Relaxed structures: Co2NiSi6

Biaxial strain was applied to Co2NiSi6 in the (0001) plane. Positive strain is tensile. Indices refer to the conventional cell of the ordered crystal (P-3m1). On the cubic axes of the simpler crystal in which Co and Ni aren't told apart, (0001) is of the type {111}. The atoms and the rest of the lattice relaxed, so that the only stress is the imposed one.

Co2NiSi6 (P-3m1), -0.5% biaxial strain in the (0001) plane, relaxed in PBEsol (VASP):
{"group": "P-3m1", "cell": {"a": 3.74, "c": 9.294}, "sites": [["Co", "2d", "1/3", "2/3", 0.6676], ["Ni", "1a", 0, 0, 0], ["Si", "2c", 0, 0, 0.254], ["Si", "2d", "1/3", "2/3", 0.4194], ["Si", "2d", "1/3", "2/3", 0.9116]]}

Co2NiSi6 (P-3m1), -1% biaxial strain in the (0001) plane, relaxed in PBEsol (VASP):
{"group": "P-3m1", "cell": {"a": 3.721, "c": 9.321}, "sites": [["Co", "2d", "1/3", "2/3", 0.6676], ["Ni", "1a", 0, 0, 0], ["Si", "2c", 0, 0, 0.2533], ["Si", "2d", "1/3", "2/3", 0.4199], ["Si", "2d", "1/3", "2/3", 0.911]]}

Co2NiSi6 (P-3m1), -1.5% biaxial strain in the (0001) plane, relaxed in PBEsol (VASP):
{"group": "P-3m1", "cell": {"a": 3.702, "c": 9.348}, "sites": [["Co", "2d", "1/3", "2/3", 0.6676], ["Ni", "1a", 0, 0, 0], ["Si", "2c", 0, 0, 0.2527], ["Si", "2d", "1/3", "2/3", 0.4205], ["Si", "2d", "1/3", "2/3", 0.9105]]}

Co2NiSi6 (P-3m1), -1.5% biaxial strain in the (0001) plane, other dimensions held, relaxed in PBEsol (VASP):
{"group": "P-3m1", "cell": {"a": 3.702, "c": 9.266}, "sites": [["Co", "2d", "1/3", "2/3", 0.6676], ["Ni", "1a", 0, 0, 0], ["Si", "2c", 0, 0, 0.2532], ["Si", "2d", "1/3", "2/3", 0.4199], ["Si", "2d", "1/3", "2/3", 0.9112]]}
